Relaxed structures: SnGeO4

In SnGeO4, every Sn atom was replaced by Ti, Zr, Hf or W. Each began in the structure of SnGeO4, and the atoms and the lattice relaxed within its symmetry.

HfGeO4 (Pmn21), relaxed in PBE (VASP):
{"group": "Pmn2_1", "cell": {"a": 3.099, "b": 9.345, "c": 4.65}, "sites": [["Ge", "2a", 0, 0.1138, 0.9965], ["Hf", "2a", 0, 0.6368, 0.001], ["O", "2a", 0, 0.2606, 0.7145], ["O", "2a", 0, 0.4668, 0.3038], ["O", "2a", 0, 0.7931, 0.68], ["O", "2a", 0, 0.9786, 0.3041]]}
